ZnHg7Se2Te4S2 (P1)

ZnHg7Se2Te4S2 was modelled from Zn4SeTe3 (Cm; itself made from ZnTe by substitution) by replacing 33.3% of the Te by S in an ordered pattern, then replacing 87.5% of the Zn by Hg in an ordered pattern.

We optimised the atoms and lattice with plane-wave PBEsol in VASP. We then ran the hybrid HSE06 (VASP) on the result. For comparison we relaxed it with the machine-learned potential SevenNet-l3i5+D3(BJ).

Computing times, on virtual CPUs of a shared Intel Xeon server
Method | k-points | One run
PBEsol (VASP) | 4×4×3 | 3 min on 6 CPUs
r2SCAN (VASP) | 4×4×3 | 6.9 min on 12 CPUs
HSE06 (VASP) | 2×2×2 | 4.2 min on 16 CPUs
SevenNet-l3i5+D3(BJ) | n/a | under 1 s on 1 CPU
One run is the wall time to compute the 16-atom cell from scratch, at fixed geometry with those k-points, plus any analysis of its bands, orbitals and charges, which differs between methods.

Spin-orbit coupling is left out of the properties listed below, though the crystal holds Hg and Te. The formation energy's elemental references include the S8 molecule.

Property | Method and value
Band gap (eV) | PBEsol gives 0.00, HSE06 gives 0.56
Formation energy (eV/atom) | PBEsol gives −0.179, SevenNet-l3i5+D3(BJ) gives −0.180
Volume per atom (Å³) | PBEsol gives 29.62, SevenNet-l3i5+D3(BJ) gives 29.30

It has no band gap in PBEsol.

Its PBEsol energy of mixing from Zn4SeTe2S and Hg4SeTe2S in the Cm structure is +6 meV/atom.

Triclinic, P1 (No. 1), with a = 8.384 Å, b = 8.431 Å, c = 8.632 Å, α = 104.4°, β = 103.7°, γ = 118.2°
Hg (0.194, 0.148, 0.296), (0.576, 0.018, 0.168), (0.147, 0.585, 0.651), (0.678, 0.691, 0.341), (0.168, 0.204, 0.824), (0.002, 0.564, 0.143), (0.596, 0.129, 0.692)
Zn (0.658, 0.659, 0.850)
Se (0.339, 0.947, 0.343), (0.853, 0.514, 0.821)
S (0.778, 0.872, 0.146), (0.320, 0.411, 0.667)
Te (0.818, 0.442, 0.352), (0.345, 0.984, 0.853), (0.261, 0.426, 0.169), (0.766, 0.906, 0.684)